Relaxed structures: Ge

In pure Ge, one Ge atom in 48 (site 1 of 2) was replaced by Ag or Au. All runs used one cell of 48 atoms, in which the atoms and the lattice relaxed.

Ag substituting for Ge (site 1 of 2) in Ge (P43212), 1 in 48, relaxed in r2SCAN:
{"group": "C2", "cell": {"a": 14.206, "b": 16.813, "c": 11.017, "beta": 129.7}, "sites": [["Ag", "2a", 0, 0.0418, 0], ["Ge", "2a", 0, 0.5419, 0], ["Ge", "2b", 0, 0.2075, 0.5], ["Ge", "2b", 0, 0.7086, 0.5], ["Ge", "4c", 0.0708, 0.1134, 0.4], ["Ge", "4c", 0.0716, 0.6152, 0.3985], ["Ge", "4c", 0.0739, 0.3842, 0.3942], ["Ge", "4c", 0.079, 0.886, 0.3978], ["Ge", "4c", 0.0814, 0.7507, 0.9145], ["Ge", "4c", 0.0836, 0.2473, 0.9174], ["Ge", "4c", 0.1108, 0.8019, 0.7291], ["Ge", "4c", 0.1122, 0.2987, 0.7314], ["Ge", "4c", 0.1175, 0.4483, 0.228], ["Ge", "4c", 0.1278, 0.9511, 0.2377], ["Ge", "4c", 0.1316, 0.1996, 0.2762], ["Ge", "4c", 0.1324, 0.6992, 0.2703], ["Ge", "4c", 0.1364, 0.5512, 0.7674], ["Ge", "4c", 0.1388, 0.0508, 0.773], ["Ge", "4c", 0.1596, 0.4984, 0.5774], ["Ge", "4c", 0.1684, 0.9992, 0.5873], ["Ge", "4c", 0.1718, 0.6352, 0.0999], ["Ge", "4c", 0.1793, 0.3647, 0.1003], ["Ge", "4c", 0.1805, 0.8641, 0.1049], ["Ge", "4c", 0.1817, 0.139, 0.1207], ["Ge", "4c", 0.2493, 0.2935, 0.5026], ["Ge", "4c", 0.2494, 0.9583, 0.0026]]}

Ag substituting for Ge (site 1 of 2) in Ge (P43212), 1 in 48, relaxed in PBEsol:
{"group": "C2", "cell": {"a": 13.945, "b": 16.729, "c": 10.923, "beta": 129.36}, "sites": [["Ag", "2a", 0, 0.046, 0], ["Ge", "2a", 0, 0.5438, 0], ["Ge", "2b", 0, 0.2052, 0.5], ["Ge", "2b", 0, 0.7056, 0.5], ["Ge", "4c", 0.0696, 0.3845, 0.3981], ["Ge", "4c", 0.0726, 0.8846, 0.401], ["Ge", "4c", 0.0792, 0.1135, 0.4035], ["Ge", "4c", 0.0796, 0.7506, 0.9104], ["Ge", "4c", 0.0797, 0.2485, 0.9101], ["Ge", "4c", 0.0804, 0.615, 0.4025], ["Ge", "4c", 0.1121, 0.4497, 0.2287], ["Ge", "4c", 0.1169, 0.9527, 0.2355], ["Ge", "4c", 0.1184, 0.2977, 0.7305], ["Ge", "4c", 0.1196, 0.7989, 0.7308], ["Ge", "4c", 0.1301, 0.5499, 0.7671], ["Ge", "4c", 0.1318, 0.0497, 0.7732], ["Ge", "4c", 0.138, 0.7004, 0.2694], ["Ge", "4c", 0.1386, 0.2007, 0.2755], ["Ge", "4c", 0.165, 0.4986, 0.5845], ["Ge", "4c", 0.1695, 0.9983, 0.5919], ["Ge", "4c", 0.1707, 0.3654, 0.0954], ["Ge", "4c", 0.172, 0.8641, 0.1028], ["Ge", "4c", 0.1765, 0.6349, 0.0972], ["Ge", "4c", 0.1863, 0.1404, 0.1131], ["Ge", "4c", 0.2483, 0.9563, 0.0028], ["Ge", "4c", 0.25, 0.7954, 0.4969]]}

Au substituting for Ge (site 1 of 2) in Ge (P43212), 1 in 48, relaxed in r2SCAN:
{"group": "C2", "cell": {"a": 14.224, "b": 16.803, "c": 11.022, "beta": 129.75}, "sites": [["Au", "2a", 0, 0.039, 0], ["Ge", "2a", 0, 0.5418, 0], ["Ge", "2b", 0, 0.2075, 0.5], ["Ge", "2b", 0, 0.7094, 0.5], ["Ge", "4c", 0.0704, 0.6157, 0.3975], ["Ge", "4c", 0.0712, 0.1139, 0.4004], ["Ge", "4c", 0.074, 0.3845, 0.3943], ["Ge", "4c", 0.0781, 0.8869, 0.3956], ["Ge", "4c", 0.0816, 0.7504, 0.9144], ["Ge", "4c", 0.0831, 0.2466, 0.9179], ["Ge", "4c", 0.1109, 0.8024, 0.7293], ["Ge", "4c", 0.1114, 0.2984, 0.7317], ["Ge", "4c", 0.1178, 0.4483, 0.2283], ["Ge", "4c", 0.1303, 0.9509, 0.2377], ["Ge", "4c", 0.1321, 0.6992, 0.2698], ["Ge", "4c", 0.1325, 0.2005, 0.2779], ["Ge", "4c", 0.1377, 0.5521, 0.769], ["Ge", "4c", 0.1385, 0.0508, 0.7722], ["Ge", "4c", 0.1578, 0.499, 0.5765], ["Ge", "4c", 0.1685, 0.9994, 0.5869], ["Ge", "4c", 0.1719, 0.6351, 0.1001], ["Ge", "4c", 0.1765, 0.1365, 0.119], ["Ge", "4c", 0.1788, 0.3644, 0.1001], ["Ge", "4c", 0.1818, 0.8636, 0.1046], ["Ge", "4c", 0.25, 0.4582, 0.9978], ["Ge", "4c", 0.25, 0.7941, 0.4958]]}

Au substituting for Ge (site 1 of 2) in Ge (P43212), 1 in 48, relaxed in PBEsol:
{"group": "C2", "cell": {"a": 13.962, "b": 16.718, "c": 10.93, "beta": 129.38}, "sites": [["Au", "2a", 0, 0.0418, 0], ["Ge", "2a", 0, 0.5439, 0], ["Ge", "2b", 0, 0.2052, 0.5], ["Ge", "2b", 0, 0.7066, 0.5], ["Ge", "4c", 0.0693, 0.3846, 0.3974], ["Ge", "4c", 0.072, 0.8857, 0.3992], ["Ge", "4c", 0.0791, 0.6157, 0.4014], ["Ge", "4c", 0.0794, 0.114, 0.4039], ["Ge", "4c", 0.0797, 0.7504, 0.9101], ["Ge", "4c", 0.0798, 0.2475, 0.9112], ["Ge", "4c", 0.1121, 0.4496, 0.2285], ["Ge", "4c", 0.1177, 0.2971, 0.7312], ["Ge", "4c", 0.1192, 0.7997, 0.7308], ["Ge", "4c", 0.1213, 0.9523, 0.2377], ["Ge", "4c", 0.1314, 0.0496, 0.7721], ["Ge", "4c", 0.132, 0.5514, 0.7694], ["Ge", "4c", 0.1379, 0.7005, 0.269], ["Ge", "4c", 0.1393, 0.2018, 0.2774], ["Ge", "4c", 0.1618, 0.4991, 0.5827], ["Ge", "4c", 0.17, 0.9987, 0.5918], ["Ge", "4c", 0.1704, 0.3651, 0.0951], ["Ge", "4c", 0.1734, 0.8636, 0.1028], ["Ge", "4c", 0.1767, 0.6347, 0.0972], ["Ge", "4c", 0.18, 0.1375, 0.1113], ["Ge", "4c", 0.2486, 0.9563, 0.0024], ["Ge", "4c", 0.2493, 0.7962, 0.4953]]}
